Relaxed structures: Ni4SiGe3

Shear strain was applied to Ni4SiGe3 between [001] and [010]. The strain is the decrease of the right angle between them, in hundredths of a radian. Indices refer to the conventional cell of the ordered crystal (Pm). Only the atoms relaxed in the strained cells.

Ni4SiGe3 (Pm), relaxed in optB88-vdW (CP2K):
{"group": "Pm", "cell": {"a": 5.39, "b": 3.463, "c": 5.854, "beta": 90.02}, "sites": [["Ge", "1a", 0.1954, 0, 0.4106], ["Ge", "1b", 0.3091, 0.5, 0.9169], ["Ge", "1b", 0.8096, 0.5, 0.5878], ["Ni", "1a", 0.5073, 0, 0.6979], ["Ni", "1a", 0.9974, 0, 0.8173], ["Ni", "1b", 0.5062, 0.5, 0.2988], ["Ni", "1b", 0.9833, 0.5, 0.1858], ["Si", "1a", 0.6917, 0, 0.0848]]}

Ni4SiGe3 (Pm), +1.2% shear strain between [001] and [010], relaxed in r2SCAN (VASP):
8
Lattice="-0.0027 0 -5.2872 -0.0206 -3.3963 0 -5.7625 -0.0342 0.0013" pbc="T T T"
Ni -1.089 -1.706 -5.206
Ge -3.387 -1.725 -4.297
Si -0.478 -0.008 -3.635
Ni -1.75 -1.704 -2.655
Ni -4.009 -0.028 -2.686
Ge -5.305 -1.724 -1.656
Ge -2.404 -3.404 -1.007
Ni -4.722 -3.422 -0.002

Ni4SiGe3 (Pm), +1.2% shear strain between [001] and [010], relaxed in PBEsol (GPAW):
8
Lattice="-0.0038 0 -5.2885 -0.0204 -3.3968 0 -5.7067 -0.0343 0.0001" pbc="T T T"
Ni -1.067 -1.705 -5.199
Ge -3.371 -1.727 -4.306
Si -0.489 -0.008 -3.631
Ni -3.952 -0.028 -2.694
Ni -1.753 -1.705 -2.646
Ge -5.24 -1.724 -1.663
Ge -2.365 -3.404 -1
Ni -4.688 -3.424 -0.014

Ni4SiGe3 (Pm), +1.2% shear strain between [001] and [010], relaxed in optB88-vdW (CP2K):
8
Lattice="-0.0009 0 -5.3877 -0.0209 -3.4651 0 -5.8529 -0.0349 0.0034" pbc="T T T"
Ni -4.805 -3.492 -5.371
Ni -1.099 -1.739 -5.297
Ge -3.452 -1.762 -4.36
Si -0.498 -0.007 -3.726
Ni -1.76 -1.739 -2.726
Ni -4.086 -0.031 -2.731
Ge -5.376 -1.759 -1.662
Ge -2.424 -3.472 -1.052

Ni4SiGe3 (Pm), +2.4% shear strain between [001] and [010], relaxed in r2SCAN (VASP):
8
Lattice="-0.0027 0 -5.2872 -0.0411 -3.3963 0 -5.7625 -0.0685 0.0013" pbc="T T T"
Ni -1.1 -1.713 -5.206
Ge -3.397 -1.753 -4.296
Si -0.478 -0.015 -3.636
Ni -1.76 -1.71 -2.655
Ni -4.01 -0.057 -2.686
Ge -5.316 -1.75 -1.655
Ge -2.424 -3.412 -1.008
Ni -4.742 -3.449 -0.002

Ni4SiGe3 (Pm), +2.4% shear strain between [001] and [010], relaxed in PBEsol (GPAW):
8
Lattice="-0.0038 0 -5.2885 -0.0407 -3.3968 0 -5.7067 -0.0685 0.0001" pbc="T T T"
Ni -1.078 -1.712 -5.199
Ge -3.381 -1.755 -4.306
Si -0.488 -0.016 -3.631
Ni -3.953 -0.056 -2.694
Ni -1.762 -1.712 -2.646
Ge -5.25 -1.749 -1.663
Ge -2.385 -3.411 -1.001
Ni -4.708 -3.45 -0.014

Ni4SiGe3 (Pm), +2.4% shear strain between [001] and [010], relaxed in optB88-vdW (CP2K):
8
Lattice="-0.0009 0 -5.3877 -0.0418 -3.4651 0 -5.8529 -0.0699 0.0034" pbc="T T T"
Ni -4.825 -3.519 -5.371
Ni -1.11 -1.746 -5.297
Ge -3.463 -1.791 -4.359
Si -0.498 -0.015 -3.727
Ni -1.77 -1.745 -2.726
Ni -4.086 -0.061 -2.731
Ge -5.387 -1.785 -1.661
Ge -2.445 -3.479 -1.053

Ni4SiGe3 (Pm), +3.6% shear strain between [001] and [010], relaxed in r2SCAN (VASP):
8
Lattice="-0.0027 -0.0001 -5.2872 -0.0617 -3.3963 0 -5.7625 -0.1027 0.0013" pbc="T T T"
Ni -1.111 -1.721 -5.206
Ge -3.408 -1.781 -4.295
Si -0.478 -0.022 -3.637
Ni -1.769 -1.716 -2.655
Ni -4.011 -0.086 -2.686
Ge -5.326 -1.776 -1.654
Ge -2.445 -3.419 -1.01
Ni -4.761 -3.475 -0.002

Ni4SiGe3 (Pm), +3.6% shear strain between [001] and [010], relaxed in PBEsol (GPAW):
8
Lattice="-0.0038 -0.0001 -5.2885 -0.0611 -3.3968 0 -5.7067 -0.1028 0.0001" pbc="T T T"
Ni -1.089 -1.719 -5.199
Ge -3.391 -1.783 -4.304
Si -0.488 -0.023 -3.632
Ni -3.954 -0.084 -2.694
Ni -1.771 -1.718 -2.646
Ge -5.26 -1.775 -1.661
Ge -2.406 -3.418 -1.003
Ni -4.727 -3.477 -0.014

Ni4SiGe3 (Pm), +3.6% shear strain between [001] and [010], relaxed in optB88-vdW (CP2K):
8
Lattice="-0.0009 -0.0001 -5.3877 -0.0627 -3.4651 0 -5.8529 -0.1048 0.0034" pbc="T T T"
Ni -4.845 -3.546 -5.371
Ni -1.122 -1.753 -5.297
Ge -3.473 -1.82 -4.358
Si -0.497 -0.023 -3.728
Ni -1.779 -1.751 -2.726
Ni -4.087 -0.09 -2.732
Ge -5.397 -1.811 -1.66
Ge -2.466 -3.486 -1.054
